Relaxed structures: MgCdHF3

Hydrostatic pressure was applied to MgCdHF3. The atoms and the lattice relaxed at each pressure.

MgCdHF3 (Cmcm), at 3 GPa, relaxed in PBEsol (VASP):
{"group": "Cmcm", "cell": {"a": 6.87, "b": 6.377, "c": 6.587}, "sites": [["Cd", "4c", 0, 0.4584, 0.25], ["F", "4c", 0, 0.1868, 0.75], ["F", "8e", 0.222, 0.5, 0], ["H", "4c", 0, 0.1824, 0.25], ["Mg", "4a", 0, 0, 0]]}

MgCdHF3 (Cmcm), at 6 GPa, relaxed in PBEsol (VASP):
{"group": "Cmcm", "cell": {"a": 6.813, "b": 6.283, "c": 6.519}, "sites": [["Cd", "4c", 0, 0.4539, 0.25], ["F", "4c", 0, 0.1897, 0.75], ["F", "8e", 0.2219, 0.5, 0], ["H", "4c", 0, 0.1769, 0.25], ["Mg", "4a", 0, 0, 0]]}

MgCdHF3 (Cmcm), at 9 GPa, relaxed in PBEsol (VASP):
{"group": "Cmcm", "cell": {"a": 6.762, "b": 6.203, "c": 6.461}, "sites": [["Cd", "4c", 0, 0.4497, 0.25], ["F", "4c", 0, 0.1922, 0.75], ["F", "8e", 0.2218, 0.5, 0], ["H", "4c", 0, 0.172, 0.25], ["Mg", "4a", 0, 0, 0]]}

MgCdHF3 (Cmcm), at 12 GPa, relaxed in PBEsol (VASP):
{"group": "Cmcm", "cell": {"a": 6.715, "b": 6.132, "c": 6.409}, "sites": [["Cd", "4c", 0, 0.4458, 0.25], ["F", "4c", 0, 0.1944, 0.75], ["F", "8e", 0.2217, 0.5, 0], ["H", "4c", 0, 0.1676, 0.25], ["Mg", "4a", 0, 0, 0]]}
